SrLuCuS2Se (Cmcm)

This crystal was modelled from SrYCuS2Se (Cmcm) by replacing Y by Lu.

We optimised the atoms and lattice with plane-wave r2SCAN in VASP, keeping the symmetry. We then ran the hybrid HSE06 (VASP) on the result. For comparison we relaxed it with PBEsol (GPAW) and the machine-learned potential PET-OMat-S.

Computing times, on virtual CPUs of a shared Intel Xeon server
Method | k-points | One run
r2SCAN (VASP) | 7×7×3 | not given
r2SCAN (GPAW) | 7×7×3 | 24 min on 8 CPUs
PBEsol (GPAW) | 7×7×3 | 6.2 min on 8 CPUs
SCAN0 (VASP) | 4×4×1 | not given
HSE06 (VASP) | 4×4×1 | not given
PET-OMat-S | n/a | under 1 s on 1 CPU
One run is the wall time to compute the 12-atom cell from scratch, at fixed geometry with those k-points, plus any analysis of its bands, orbitals and charges, which differs between methods.

The formation energy's elemental references include the S8 molecule.

{"space_group": "Cmcm (No. 63)", "abc_angstrom": [3.932, 13.263, 10.32], "angles": [90, 90, 90], "sites": [["S", "8f", 0, 0.3702, 0.0684], ["Cu", "4c", 0, 0.4712, 0.25], ["Se", "4c", 0, 0.0835, 0.25], ["Sr", "4c", 0, 0.2381, 0.75], ["Lu", "4a", 0, 0, 0]]}

Sr has 4 S at 3.07 and 2 Se at 3.08 Å.

Property | r2SCAN | HSE06 | PBEsol | PET-OMat-S
Band gap (eV) | 1.50 | 2.15 | 1.08 | n/a
Formation energy (eV/atom) | −1.855 | n/a | −1.645 | −1.620
Volume per atom (Å³) | 22.42 | n/a | 21.63 | 22.60
Harmonic-mean electron mass (m_e) | 0.632 | n/a | 0.658 | n/a
Harmonic-mean hole mass (m_e) | 0.62 | n/a | 0.50 | n/a

In r2SCAN the gap is indirect; the valence edge is mainly Cu d and Se p. AK13 in the program VASP disagrees on the harmonic-mean hole mass, giving 0.94 m_e. SCAN0 typically makes a semiconductor's gap 0.7 eV too wide. The hybrid SCAN0 in the program VASP disagrees on the band gap, giving 3.01 eV.

At 0 K, PET-OMat-S finds it unstable against strain.